Relaxed structures: Ga6AlP3As4

In Ga6AlP3As4, every P atom was replaced by N or Sb. Each began in the structure of Ga6AlP3As4, and the atoms and the lattice relaxed within its symmetry.

Ga6AlP3As4 (Imm2), relaxed in vdW-DF2 (VASP):
{"group": "Imm2", "cell": {"a": 4.092, "b": 4.093, "c": 40.418}, "sites": [["Al", "2a", 0, 0, 0.4294], ["As", "2b", 0, 0.5, 0.1082], ["As", "2b", 0, 0.5, 0.3933], ["As", "2b", 0, 0.5, 0.8189], ["As", "2b", 0, 0.5, 0.9655], ["Ga", "2a", 0, 0, 0.0027], ["Ga", "2a", 0, 0, 0.1452], ["Ga", "2a", 0, 0, 0.2819], ["Ga", "2a", 0, 0, 0.5712], ["Ga", "2a", 0, 0, 0.7135], ["Ga", "2a", 0, 0, 0.856], ["P", "2b", 0, 0.5, 0.2477], ["P", "2b", 0, 0.5, 0.537], ["P", "2b", 0, 0.5, 0.6794]]}

Ga6AlN3As4 (Imm2), relaxed in PBEsol (VASP):
{"group": "Imm2", "cell": {"a": 3.675, "b": 3.683, "c": 35.498}, "sites": [["Al", "2a", 0, 0, 0.4327], ["As", "2b", 0, 0.5, 0.1153], ["As", "2b", 0, 0.5, 0.3896], ["As", "2b", 0, 0.5, 0.8046], ["As", "2b", 0, 0.5, 0.9756], ["Ga", "2a", 0, 0, 0.0183], ["Ga", "2a", 0, 0, 0.1576], ["Ga", "2a", 0, 0, 0.2617], ["Ga", "2a", 0, 0, 0.5729], ["Ga", "2a", 0, 0, 0.7097], ["Ga", "2a", 0, 0, 0.8468], ["N", "2b", 0, 0.5, 0.2344], ["N", "2b", 0, 0.5, 0.5456], ["N", "2b", 0, 0.5, 0.6852]]}

Ga6AlN3As4 (Imm2), relaxed in vdW-DF2 (VASP):
{"group": "Imm2", "cell": {"a": 3.808, "b": 3.817, "c": 37.254}, "sites": [["Al", "2b", 0, 0.5, 0.4325], ["As", "2a", 0, 0, 0.1143], ["As", "2a", 0, 0, 0.391], ["As", "2a", 0, 0, 0.8066], ["As", "2a", 0, 0, 0.9737], ["Ga", "2b", 0, 0.5, 0.016], ["Ga", "2b", 0, 0.5, 0.1561], ["Ga", "2b", 0, 0.5, 0.2641], ["Ga", "2b", 0, 0.5, 0.5724], ["Ga", "2b", 0, 0.5, 0.7101], ["Ga", "2b", 0, 0.5, 0.8484], ["N", "2a", 0, 0, 0.2361], ["N", "2a", 0, 0, 0.5441], ["N", "2a", 0, 0, 0.6844]]}

Ga6AlSb3As4 (Imm2), relaxed in PBEsol (VASP):
{"group": "Imm2", "cell": {"a": 4.154, "b": 4.156, "c": 40.831}, "sites": [["Al", "2b", 0, 0.5, 0.573], ["As", "2a", 0, 0, 0.1063], ["As", "2a", 0, 0, 0.395], ["As", "2a", 0, 0, 0.5396], ["As", "2a", 0, 0, 0.6734], ["Ga", "2b", 0, 0.5, 0.0059], ["Ga", "2b", 0, 0.5, 0.1399], ["Ga", "2b", 0, 0.5, 0.2842], ["Ga", "2b", 0, 0.5, 0.4287], ["Ga", "2b", 0, 0.5, 0.7069], ["Ga", "2b", 0, 0.5, 0.8614], ["Sb", "2a", 0, 0, 0.2456], ["Sb", "2a", 0, 0, 0.8227], ["Sb", "2a", 0, 0, 0.9673]]}

Ga6AlSb3As4 (Imm2), relaxed in vdW-DF2 (VASP):
{"group": "Imm2", "cell": {"a": 4.339, "b": 4.339, "c": 42.729}, "sites": [["Al", "2a", 0, 0, 0.5729], ["As", "2b", 0, 0.5, 0.1053], ["As", "2b", 0, 0.5, 0.3953], ["As", "2b", 0, 0.5, 0.5404], ["As", "2b", 0, 0.5, 0.673], ["Ga", "2a", 0, 0, 0.0063], ["Ga", "2a", 0, 0, 0.1392], ["Ga", "2a", 0, 0, 0.2841], ["Ga", "2a", 0, 0, 0.4293], ["Ga", "2a", 0, 0, 0.7068], ["Ga", "2a", 0, 0, 0.8614], ["Sb", "2b", 0, 0.5, 0.2455], ["Sb", "2b", 0, 0.5, 0.8227], ["Sb", "2b", 0, 0.5, 0.9678]]}
